Relaxed structures: PdAl

The outermost plane of Al on both faces of a (001) film of PdAl was replaced by Ge, Hf or Pt. The film has 12 atoms in its cell. They relaxed, at the in-plane lattice that an earlier step gave it.

A (001) film of PdAl, about 7 Å thick, relaxed in PBE (VASP):
12
Lattice="4.9047 0 0 0 4.9047 0 0 0 18.9094" pbc="T T F"
Al 3.163 1.78 6.685
Pd 4.078 4.179 6.665
Al 1.629 4.124 7.375
Pd 0.706 1.677 7.472
Pd 3.152 0.723 9.036
Al 4.174 3.196 9.025
Al 0.731 0.743 9.884
Pd 1.753 3.176 9.873
Pd 4.199 4.129 11.437
Al 3.276 1.672 11.535
Pd 0.827 1.727 12.245
Al 1.741 4.233 12.224

A (001) film of PdAl, about 7 Å thick, with Ge for the outermost Al, relaxed in PBE (VASP):
12
Lattice="4.9047 0 0 0 4.9047 0 0 0 18.5803" pbc="T T F"
Ge 3.21 1.772 6.372
Pd 4.098 4.196 6.52
Pd 0.735 1.682 7.317
Al 1.632 4.12 7.263
Pd 3.149 0.737 8.853
Al 4.172 3.174 8.855
Al 0.732 0.721 9.725
Pd 1.755 3.189 9.727
Al 3.273 1.668 11.317
Pd 4.17 4.134 11.264
Pd 0.807 1.743 12.06
Ge 1.695 4.224 12.208

A (001) film of PdAl, about 7 Å thick, with Hf for the outermost Al, relaxed in PBE (VASP):
12
Lattice="4.9047 0 0 0 4.9047 0 0 0 18.5803" pbc="T T F"
Hf 3.149 1.726 6.227
Pd 4.201 4.171 6.483
Al 1.71 4.136 7.197
Pd 0.73 1.689 7.319
Pd 3.18 0.764 8.805
Al 4.151 3.193 8.854
Al 0.753 0.741 9.726
Pd 1.724 3.216 9.776
Pd 4.174 4.141 11.261
Al 3.195 1.683 11.383
Pd 0.703 1.719 12.097
Hf 1.756 4.179 12.353

A (001) film of PdAl, about 7 Å thick, with Pt for the outermost Al, relaxed in PBE (VASP):
12
Lattice="4.9047 0 0 0 4.9047 0 0 0 18.5803" pbc="T T F"
Pd 4.347 4.383 6.403
Pt 3.183 1.987 6.473
Al 1.83 4.012 7.078
Pd 0.798 1.484 7.588
Al 4.113 3.143 8.584
Pd 3.205 0.671 8.916
Pd 1.699 3.123 9.665
Al 0.792 0.69 9.996
Pd 4.107 3.936 10.992
Al 3.075 1.56 11.503
Pt 1.722 4.44 12.107
Pd 0.558 1.93 12.177
